Relaxed structures: CdS

In CdS, every Cd atom was replaced by Zn or Hg. Each began in the structure of CdS, and the atoms and the lattice relaxed within its symmetry.

HgS (P63mc), held on the lattice of CdS, relaxed in PBE (GPAW):
{"group": "P6_3mc", "cell": {"a": 4.189, "c": 6.817}, "sites": [["Hg", "2b", "1/3", "2/3", 0], ["S", "2b", "1/3", "2/3", 0.377]]}
